Relaxed structures: Zr2RhAu6

Films of Zr2RhAu6 with (001) faces were cut to different thicknesses. Each has the bulk's composition, and bare surfaces. Indices refer to the conventional cell of the ordered crystal (C2/m). The in-plane lattice was held at the bulk's, and all atoms relaxed.

Zr2RhAu6 (C2/m), relaxed in PBEsol:
{"group": "C2/m", "cell": {"a": 12.987, "b": 3.842, "c": 6.748, "beta": 112.18}, "sites": [["Au", "4i", 0.1043, 0, 0.6656], ["Au", "4i", 0.1635, 0.5, 0.0004], ["Au", "4i", 0.2251, 0, 0.3341], ["Rh", "2a", 0, 0, 0], ["Zr", "4i", 0.0573, 0.5, 0.3068]]}

The (001) surface of Zr2RhAu6 (C2/m), 6.2 Å film, relaxed in r2SCAN:
9
Lattice="6.8776 0.0378 0 -1.0863 3.6721 0 0 0 17.1788" pbc="T T F"
Au 0.481 0.142 6.349
Au 4.489 1.328 6.349
Zr 1.942 2.571 6.69
Rh 2.485 0.735 8.589
Au -0.172 1.946 8.589
Au 4.055 3.196 8.589
Zr 1.942 2.571 10.489
Au 0.481 0.142 10.83
Au 4.489 1.328 10.83

The (001) surface of Zr2RhAu6 (C2/m), 6.2 Å film, relaxed in PBEsol:
9
Lattice="6.7716 -0.0001 0 -1.0898 3.6841 0 0 0 17.1788" pbc="T T F"
Au 0.429 0.127 6.453
Au 4.455 1.318 6.452
Zr 1.898 2.565 6.704
Rh 2.443 0.723 8.589
Au -0.174 1.952 8.589
Au 3.969 3.177 8.589
Zr 1.898 2.565 10.475
Au 0.43 0.127 10.727
Au 4.456 1.318 10.726

The (001) surface of Zr2RhAu6 (C2/m), 12.5 Å film, relaxed in r2SCAN:
18
Lattice="6.8776 0.0378 0 -1.0863 3.6721 0 0 0 23.4272" pbc="T T F"
Au 0.378 0.112 6.32
Au 4.448 1.316 6.346
Zr 1.873 2.551 6.661
Rh 2.393 0.708 8.481
Au -0.195 1.939 8.545
Au 3.969 3.171 8.537
Zr 1.949 2.573 10.501
Au 0.426 0.126 10.666
Au 4.605 1.362 10.658
Au 2.85 0.843 12.77
Au 0.151 2.041 12.761
Zr 4.42 3.304 12.926
Au 0.772 0.228 14.882
Rh 5.062 1.497 14.946
Au 2.399 2.707 14.89
Zr 4.496 3.327 16.766
Au 3.007 0.889 17.081
Au 0.199 2.056 17.107

The (001) surface of Zr2RhAu6 (C2/m), 12.5 Å film, relaxed in PBEsol:
18
Lattice="6.7716 -0.0001 0 -1.0898 3.6841 0 0 0 23.4272" pbc="T T F"
Au 0.372 0.11 6.448
Au 4.44 1.313 6.453
Zr 1.87 2.556 6.706
Rh 2.414 0.714 8.508
Au -0.158 1.957 8.593
Au 3.938 3.168 8.583
Zr 1.924 2.572 10.519
Au 0.442 0.131 10.681
Au 4.544 1.344 10.671
Au 0.114 2.037 12.746
Au 2.784 0.824 12.756
Zr 4.314 3.279 12.908
Au 0.714 0.211 14.834
Au 2.3 2.684 14.844
Rh 4.913 1.453 14.919
Zr 4.368 3.295 16.722
Au 2.888 0.854 16.974
Au 0.184 2.058 16.98

The (001) surface of Zr2RhAu6 (C2/m), 18.7 Å film, relaxed in r2SCAN:
27
Lattice="6.8776 0.0378 0 -1.0863 3.6721 0 0 0 29.6757" pbc="T T F"
Au 0.282 0.084 6.316
Au 4.361 1.29 6.266
Zr 1.799 2.529 6.619
Rh 2.356 0.697 8.43
Au -0.237 1.927 8.536
Au 3.921 3.157 8.468
Zr 1.919 2.564 10.457
Au 0.405 0.12 10.643
Au 4.57 1.352 10.59
Au 2.809 0.831 12.697
Au 0.103 2.027 12.736
Zr 4.386 3.294 12.901
Rh 4.97 1.47 14.838
Au 2.366 2.697 14.818
Au 0.695 0.206 14.857
Zr 4.467 3.318 16.775
Au 2.959 0.875 16.939
Au 0.253 2.072 16.978
Au 2.657 2.783 19.033
Au 5.37 1.589 19.085
Zr 1.143 0.338 19.218
Au 3.299 0.976 21.14
Rh 0.706 2.206 21.246
Au 4.932 3.456 21.208
Zr 1.262 0.373 23.057
Au 5.578 1.65 23.41
Au 2.779 2.819 23.359

The (001) surface of Zr2RhAu6 (C2/m), 18.7 Å film, relaxed in PBEsol:
27
Lattice="6.7716 -0.0001 0 -1.0898 3.6841 0 0 0 29.6757" pbc="T T F"
Au 4.439 1.313 6.438
Au 0.362 0.107 6.465
Zr 1.869 2.556 6.71
Rh 2.422 0.716 8.5
Au -0.147 1.96 8.611
Au 3.944 3.17 8.572
Zr 1.941 2.577 10.521
Au 0.462 0.137 10.692
Au 4.556 1.348 10.656
Au 2.783 0.823 12.731
Au 0.113 2.037 12.759
Zr 4.321 3.281 12.925
Rh 4.885 1.445 14.838
Au 2.304 2.685 14.822
Au 0.694 0.205 14.854
Zr 4.359 3.293 16.751
Au 2.885 0.854 16.917
Au 0.216 2.067 16.945
Au 5.214 1.542 19.019
Au 2.537 2.754 18.984
Zr 1.058 0.313 19.154
Au 3.146 0.931 21.064
Au 4.736 3.404 21.104
Rh 0.577 2.174 21.176
Zr 1.129 0.334 22.966
Au 5.332 1.577 23.237
Au 2.637 2.783 23.211
